Relaxed structures: GaP

In GaP, one Ga atom in 16 was replaced by Ge, In or Pb. All runs used one cell of 32 atoms, in which the atoms and the lattice relaxed.

In substituting for Ga in GaP (F-43m), 1 in 16, relaxed in PBE (VASP):
{"group": "I-43m", "cell": {"a": 11.067}, "sites": [["Ga", "6b", 0, 0, 0.5], ["Ga", "24g", 0.0004, 0.2521, 0.7479], ["In", "2a", 0, 0, 0], ["P", "8c", 0.132, 0.132, 0.868], ["P", "24g", 0.1239, 0.1239, 0.3747]]}
